Relaxed structures: Y

In pure Y, every Y atom was replaced by Sc or Lu. Each began in the structure of Y, and the atoms and the lattice relaxed within its symmetry.

Y (P63/mmc), relaxed in AM05 (Quantum ESPRESSO):
{"group": "P6_3/mmc", "cell": {"a": 3.609, "c": 5.628}, "sites": [["Y", "2c", "1/3", "2/3", 0.25]]}

Sc (P63/mmc), relaxed in AM05 (Quantum ESPRESSO):
{"group": "P6_3/mmc", "cell": {"a": 3.285, "c": 5.12}, "sites": [["Sc", "2c", "1/3", "2/3", 0.25]]}
